Relaxed structures: K3N

In K3N, every N atom was replaced by P, As, Sb or Bi. Each began in the structure of K3N, and the atoms and the lattice relaxed within its symmetry.

K3N (P63/mmc), unstable to distortion according to a learned potential, relaxed in LDA (VASP):
{"group": "P6_3/mmc", "cell": {"a": 4.976, "c": 8.592}, "sites": [["K", "2b", 0, 0, 0.25], ["K", "4f", "1/3", "2/3", 0.5726], ["N", "2c", "1/3", "2/3", 0.25]]}

K3P (P63/mmc), relaxed in LDA (VASP):
{"group": "P6_3/mmc", "cell": {"a": 5.513, "c": 9.745}, "sites": [["K", "2b", 0, 0, 0.25], ["K", "4f", "1/3", "2/3", 0.5811], ["P", "2c", "1/3", "2/3", 0.25]]}

K3As (P63/mmc), relaxed in LDA (VASP):
{"group": "P6_3/mmc", "cell": {"a": 5.626, "c": 9.952}, "sites": [["As", "2c", "1/3", "2/3", 0.25], ["K", "2b", 0, 0, 0.25], ["K", "4f", "1/3", "2/3", 0.5812]]}

K3Sb (P63/mmc), relaxed in LDA (VASP):
{"group": "P6_3/mmc", "cell": {"a": 5.893, "c": 10.441}, "sites": [["K", "2b", 0, 0, 0.25], ["K", "4f", "1/3", "2/3", 0.583], ["Sb", "2c", "1/3", "2/3", 0.25]]}

K3Bi (P63/mmc), relaxed in LDA (VASP):
{"group": "P6_3/mmc", "cell": {"a": 5.982, "c": 10.604}, "sites": [["Bi", "2c", "1/3", "2/3", 0.25], ["K", "2b", 0, 0, 0.25], ["K", "4f", "1/3", "2/3", 0.5826]]}
